Relaxed structures: YScGaN3

A uniaxial stress strained YScGaN3 along [11-20]. Positive strain is tensile. The atoms and the rest of the lattice relaxed, so that the only stress is the imposed one.

YScGaN3 (P3m1), -1% uniaxial strain along [11-20], relaxed in PBEsol (VASP):
{"group": "Cm", "cell": {"a": 5.631, "b": 3.201, "c": 7.701, "beta": 90.62}, "sites": [["Ga", "2a", 0.1636, 0.5, 0.6619], ["N", "2a", 0.0056, 0, 0.5067], ["N", "2a", 0.1686, 0.5, 0.179], ["N", "2a", 0.3282, 0, 0.8094], ["Sc", "2a", 0.336, 0, 0.3491], ["Y", "2a", 0.498, 0.5, 0.9939]]}

YScGaN3 (P3m1), +1% uniaxial strain along [11-20], relaxed in PBEsol (VASP):
{"group": "Cm", "cell": {"a": 5.568, "b": 3.265, "c": 7.683, "beta": 90.7}, "sites": [["Ga", "2a", 0.3312, 0, 0.662], ["N", "2a", 0.0058, 0, 0.5065], ["N", "2a", 0.1609, 0.5, 0.8095], ["N", "2a", 0.3351, 0, 0.1787], ["Sc", "2a", 0.1696, 0.5, 0.3493], ["Y", "2a", 0.4974, 0.5, 0.994]]}

YScGaN3 (P3m1), +2% uniaxial strain along [11-20], relaxed in PBEsol (VASP):
{"group": "Cm", "cell": {"a": 5.539, "b": 3.298, "c": 7.686, "beta": 91.54}, "sites": [["Ga", "2a", 0.3283, 0, 0.6626], ["N", "2a", 0.0127, 0, 0.5054], ["N", "2a", 0.1545, 0.5, 0.8096], ["N", "2a", 0.3369, 0, 0.1783], ["Sc", "2a", 0.1734, 0.5, 0.3495], ["Y", "2a", 0.4942, 0.5, 0.9946]]}

YScGaN3 (P3m1), +2% uniaxial strain along [11-20], other dimensions held, relaxed in PBEsol (VASP):
{"group": "Cm", "cell": {"a": 5.6, "b": 3.298, "c": 7.69, "beta": 90.0}, "sites": [["Ga", "2a", 0.3311, 0, 0.6621], ["N", "2a", 0.0042, 0, 0.5061], ["N", "2a", 0.1625, 0.5, 0.8098], ["N", "2a", 0.3352, 0, 0.1784], ["Sc", "2a", 0.1684, 0.5, 0.3494], ["Y", "2a", 0.4986, 0.5, 0.9941]]}
